Relaxed structures: Ge5Si

One point defect at a time was put into Ge5Si: Ge vacancy (site 2 of 5); Ge vacancy (site 4 of 5). The perfect cell has 24 atoms. Its lattice was held, and the atoms relaxed.

Ge5Si (P21), relaxed in r2SCAN (our DFT code):
{"group": "P2_1", "cell": {"a": 3.966, "b": 6.549, "c": 10.485, "beta": 100.9}, "sites": [["Ge", "2a", 0.0537, 0.432, 0.1076], ["Ge", "2a", 0.2781, 0.9388, 0.5561], ["Ge", "2a", 0.2786, 0.5637, 0.5571], ["Ge", "2a", 0.3902, 0.063, 0.7802], ["Ge", "2a", 0.3911, 0.4402, 0.7819], ["Si", "2a", 0.0549, 0.0622, 0.11]]}

Ge5Si (P21), relaxed in PBEsol (our DFT code):
{"group": "P2_1", "cell": {"a": 3.967, "b": 6.539, "c": 10.482, "beta": 100.91}, "sites": [["Ge", "2a", 0.0536, 0.4319, 0.1075], ["Ge", "2a", 0.2781, 0.9391, 0.5562], ["Ge", "2a", 0.2787, 0.5636, 0.5573], ["Ge", "2a", 0.3904, 0.063, 0.7804], ["Ge", "2a", 0.3913, 0.4404, 0.7821], ["Si", "2a", 0.0548, 0.062, 0.11]]}

Ge5Si (P21), relaxed in LDA (CP2K):
{"group": "P2_1", "cell": {"a": 3.912, "b": 6.459, "c": 10.338, "beta": 100.91}, "sites": [["Ge", "2a", 0.054, 0.5674, 0.108], ["Ge", "2a", 0.278, 0.0613, 0.5561], ["Ge", "2a", 0.2784, 0.4363, 0.5569], ["Ge", "2a", 0.3898, 0.937, 0.7799], ["Ge", "2a", 0.3905, 0.5602, 0.7813], ["Si", "2a", 0.0552, 0.9378, 0.1102]]}

A neutral Ge vacancy (site 2 of 5) in Ge5Si (P21), 24-atom cell, relaxed in r2SCAN (our DFT code):
23
Lattice="-3.9663 0 6.5493 -3.9663 0 -6.5493 -1.9831 -10.2953 0" pbc="T T T"
Ge -3.957 -1.085 -6.119
Ge -3.994 -8.045 -3.662
Ge -5.947 -4.549 -3.708
Si -3.96 -1.117 -3.712
Ge -3.976 -5.724 -2.87
Ge -5.968 -2.211 -2.946
Ge -5.954 -9.219 -2.725
Ge -3.999 -5.769 -0.405
Ge -7.898 -5.735 -0.414
Ge -2.015 -2.19 -0.439
Ge -5.866 -2.127 -0.441
Si -5.972 -9.435 -0.279
Ge -7.901 -8.117 0.414
Ge -4.025 -8.13 0.425
Ge -1.994 -4.557 0.379
Ge -5.931 -4.489 0.387
Si -3.963 -1.082 2.759
Ge -3.951 -8.045 2.899
Ge -5.951 -4.559 2.852
Ge -5.921 -2.217 3.612
Ge -5.959 -9.175 3.721
Ge -3.957 -5.718 3.678
Si -5.963 -9.138 6.148

A neutral Ge vacancy (site 2 of 5) in Ge5Si (P21), 24-atom cell, relaxed in PBEsol (our DFT code):
23
Lattice="-3.967 0 6.5388 -3.967 0 -6.5388 -1.9835 -10.2923 0" pbc="T T T"
Ge -3.95 -1.088 -6.118
Ge -5.968 -4.493 -3.732
Si -3.957 -1.118 -3.714
Ge -4.052 -8.024 -3.586
Ge -6.04 -2.13 -3.035
Ge -3.993 -5.674 -2.861
Ge -5.955 -9.287 -2.556
Ge -1.994 -2.182 -0.532
Ge -5.825 -2.057 -0.516
Si -2.008 -9.14 -0.377
Ge -7.872 -5.776 -0.4
Ge -4.021 -5.813 -0.393
Si -5.991 -9.739 -0.011
Ge -1.994 -4.573 0.34
Ge -5.923 -4.445 0.353
Ge -7.89 -8.178 0.474
Ge -4.061 -8.196 0.481
Si -3.969 -0.903 2.49
Ge -5.936 -4.536 2.822
Ge -3.912 -8.056 2.963
Ge -5.849 -2.159 3.5
Ge -5.974 -9.123 3.749
Ge -3.945 -5.712 3.676

A neutral Ge vacancy (site 2 of 5) in Ge5Si (P21), 24-atom cell, relaxed in LDA (CP2K):
23
Lattice="-3.9121 0 6.4589 -3.9121 0 -6.4589 -1.956 -10.1508 0" pbc="T T T"
Ge -3.902 -1.071 -6.043
Ge -5.884 -4.441 -3.686
Si -3.903 -1.106 -3.666
Ge -3.983 -7.908 -3.544
Ge -5.953 -2.117 -2.995
Ge -3.936 -5.596 -2.826
Ge -5.868 -9.148 -2.546
Ge -1.962 -2.159 -0.525
Ge -5.783 -2.066 -0.514
Si -1.975 -9.008 -0.37
Ge -7.771 -5.694 -0.401
Ge -3.962 -5.72 -0.394
Si -5.895 -9.568 -0.029
Ge -1.965 -4.51 0.343
Ge -5.848 -4.405 0.355
Ge -7.778 -8.053 0.472
Ge -3.993 -8.061 0.479
Si -3.915 -0.9 2.475
Ge -5.854 -4.48 2.788
Ge -3.86 -7.936 2.925
Ge -5.773 -2.144 3.467
Ge -3.891 -5.631 3.632
Ge -5.885 -8.995 3.704

A neutral Ge vacancy (site 4 of 5) in Ge5Si (P21), 24-atom cell, relaxed in r2SCAN (our DFT code):
23
Lattice="-3.9663 0 6.5493 -3.9663 0 -6.5493 -1.9831 -10.2953 0" pbc="T T T"
Ge -3.975 -1.117 -6.101
Ge -3.949 -8.072 -3.693
Ge -5.943 -4.642 -3.732
Si -3.996 -1.114 -3.681
Ge -5.953 -2.295 -2.884
Ge -5.975 -9.129 -2.801
Ge -3.975 -5.783 -2.846
Ge -7.934 -5.802 -0.702
Si -5.924 -9.152 -0.373
Si -2.003 -9.152 -0.365
Ge -3.971 -5.755 -0.4
Ge -5.946 -2.273 -0.406
Ge -1.99 -2.282 -0.414
Ge -6.009 -4.617 0.34
Ge -1.929 -4.622 0.332
Ge -7.927 -8.046 0.374
Ge -3.966 -8.031 0.525
Ge -3.959 -1.113 0.454
Ge -6.002 -4.586 2.818
Si -3.939 -1.112 2.879
Ge -3.946 -7.757 3.036
Ge -5.952 -2.234 3.661
Ge -5.895 -9.132 3.756

A neutral Ge vacancy (site 4 of 5) in Ge5Si (P21), 24-atom cell, relaxed in PBEsol (our DFT code):
23
Lattice="-3.967 0 6.5388 -3.967 0 -6.5388 -1.9835 -10.2923 0" pbc="T T T"
Ge -3.975 -1.117 -6.085
Ge -3.95 -8.057 -3.693
Ge -6.048 -4.705 -3.711
Si -4.003 -1.126 -3.667
Ge -3.981 -5.753 -2.875
Ge -5.965 -2.325 -2.883
Ge -5.98 -9.121 -2.794
Ge -7.937 -5.808 -0.778
Si -5.91 -9.146 -0.366
Si -2.01 -9.143 -0.353
Ge -3.976 -5.747 -0.43
Ge -5.948 -2.28 -0.404
Ge -1.988 -2.291 -0.411
Ge -6.023 -4.632 0.34
Ge -1.924 -4.641 0.327
Ge -7.923 -8.04 0.365
Ge -3.958 -1.113 0.459
Ge -3.963 -8.005 0.551
Ge -5.91 -4.635 2.835
Si -3.931 -1.094 2.885
Ge -3.941 -7.659 3.074
Ge -5.942 -2.244 3.651
Ge -5.887 -9.104 3.758

A neutral Ge vacancy (site 4 of 5) in Ge5Si (P21), 24-atom cell, relaxed in LDA (CP2K):
23
Lattice="-3.9121 0 6.4589 -3.9121 0 -6.4589 -1.956 -10.1508 0" pbc="T T T"
Ge -3.919 -1.106 -6.018
Ge -5.967 -4.645 -3.655
Ge -3.89 -7.946 -3.646
Si -3.95 -1.119 -3.627
Ge -5.891 -8.996 -2.77
Ge -3.93 -5.679 -2.834
Ge -5.885 -2.299 -2.841
Ge -7.829 -5.707 -0.726
Si -5.834 -9.017 -0.369
Si -1.975 -9.016 -0.357
Ge -3.917 -5.666 -0.424
Ge -1.961 -2.257 -0.403
Ge -5.864 -2.247 -0.396
Ge -5.924 -4.56 0.343
Ge -1.908 -4.566 0.338
Ge -7.814 -7.921 0.364
Ge -3.903 -1.099 0.446
Ge -3.908 -7.896 0.524
Ge -5.851 -4.56 2.801
Si -3.877 -1.086 2.845
Ge -3.878 -7.584 3.005
Ge -5.862 -2.214 3.615
Ge -5.802 -8.976 3.702
